Relaxed structures: Ta6NbRu5Cu2

In Ta6NbRu5Cu2, one Ru atom in 10 (site 3 of 5) was replaced by Mn or Au. All runs used one cell of 28 atoms, in which the atoms and the lattice relaxed.

Ta6NbRu5Cu2 (Pm), relaxed in r2SCAN:
{"group": "Pm", "cell": {"a": 6.82, "b": 3.063, "c": 10.724, "beta": 104.17}, "sites": [["Cu", "1b", 0.5669, 0.5, 0.8588], ["Cu", "1b", 0.8615, 0.5, 0.3018], ["Nb", "1a", 0.8345, 0, 0.7706], ["Ru", "1b", 0.1501, 0.5, 0.7403], ["Ru", "1b", 0.2862, 0.5, 0.4039], ["Ru", "1b", 0.4254, 0.5, 0.155], ["Ru", "1b", 0.7251, 0.5, 0.5582], ["Ru", "1b", 0.9857, 0.5, 0.9837], ["Ta", "1a", 0.0374, 0, 0.5113], ["Ta", "1a", 0.1153, 0, 0.2011], ["Ta", "1a", 0.2969, 0, 0.9422], ["Ta", "1a", 0.4228, 0, 0.6383], ["Ta", "1a", 0.5793, 0, 0.3602], ["Ta", "1a", 0.7128, 0, 0.0747]]}

Mn substituting for Ru (site 3 of 5) in Ta6NbRu5Cu2 (Pm), 1 in 10, relaxed in PBEsol:
28
Lattice="0 -6.0793 0 6.7731 0 -0.0897 -2.4158 3.0396 10.3417" pbc="T T T"
Ta 4.649 -4.558 0.717
Ta 4.649 -1.522 0.717
Ru 2.501 -3.04 1.562
Ru 2.502 0 1.563
Ta 0.297 -4.579 2.114
Ta 0.297 -1.5 2.114
Cu 5.076 0 3.044
Cu 5.061 -3.04 3.051
Ta 2.998 -4.579 3.684
Ta 2.998 -1.501 3.684
Ru 0.953 -3.04 4.173
Mn 0.951 0 4.152
Ta -0.958 -1.5 5.256
Ta -0.958 1.5 5.256
Ru 3.59 -3.04 5.704
Ru 3.586 0 5.7
Ta 1.35 -1.509 6.537
Ta 1.35 1.509 6.537
Ru -0.75 -3.04 7.628
Ru -0.759 0 7.632
Nb 3.807 -1.521 7.888
Nb 3.807 1.521 7.888
Cu 1.77 -3.04 8.823
Cu 1.773 0 8.825
Ta -0.273 -1.52 9.719
Ta -0.273 1.52 9.719
Ru 4.295 -3.04 10.089
Ru 4.298 0 10.094

Au substituting for Ru (site 3 of 5) in Ta6NbRu5Cu2 (Pm), 1 in 10, relaxed in PBEsol:
28
Lattice="0 -6.0147 0 6.7989 0 -0.2187 -2.6183 3.0073 10.5981" pbc="T T T"
Ta 4.692 -4.512 0.599
Ta 4.692 -1.503 0.599
Ru 2.561 -3.007 1.606
Ru 2.513 0 1.635
Ta 0.313 -4.486 2.012
Ta 0.313 -1.528 2.012
Cu 5.145 -3.007 2.864
Cu 5.134 0 2.854
Ta 3.089 -4.49 3.739
Ta 3.089 -1.525 3.739
Ru 0.853 -3.007 4.217
Au 0.82 0 4.307
Ta -1.266 -4.473 5.405
Ta -1.266 -1.542 5.405
Ru 3.307 -3.007 5.925
Ru 3.297 0 5.911
Ta 1.075 -1.526 6.706
Ta 1.075 1.526 6.706
Ru -0.939 -3.007 7.802
Ru -0.926 0 7.77
Nb 3.686 -1.506 8.025
Nb 3.686 1.506 8.025
Cu 1.63 -3.007 8.937
Cu 1.624 0 8.928
Ta -0.36 -1.508 9.948
Ta -0.36 1.508 9.948
Ru 4.207 -3.007 10.147
Ru 4.224 0 10.139

Au substituting for Ru (site 3 of 5) in Ta6NbRu5Cu2 (Pm), 1 in 10, relaxed in r2SCAN:
28
Lattice="0 -6.083 0 6.8267 0 -0.1961 -2.5937 3.0415 10.602" pbc="T T T"
Ta 4.723 -4.563 0.606
Ta 4.723 -1.52 0.606
Ru 2.593 -3.041 1.613
Ru 2.537 0 1.655
Ta 0.328 -4.533 2.019
Ta 0.328 -1.55 2.019
Cu 5.164 -3.041 2.87
Cu 5.153 0 2.86
Ta 3.118 -4.537 3.776
Ta 3.118 -1.546 3.776
Ru 0.865 -3.041 4.202
Au 0.837 0 4.295
Ta -1.282 -4.523 5.39
Ta -1.282 -1.56 5.39
Ru 3.304 -3.041 6.001
Ru 3.289 0 5.978
Ta 1.066 -1.543 6.702
Ta 1.066 1.543 6.702
Ru -0.916 -3.041 7.813
Ru -0.908 0 7.776
Nb 3.75 -1.522 8.075
Nb 3.75 1.522 8.075
Cu 1.683 -3.041 8.913
Cu 1.676 0 8.901
Ta -0.301 -1.526 9.952
Ta -0.301 1.526 9.952
Ru 4.282 -3.041 10.189
Ru -2.521 0 10.377
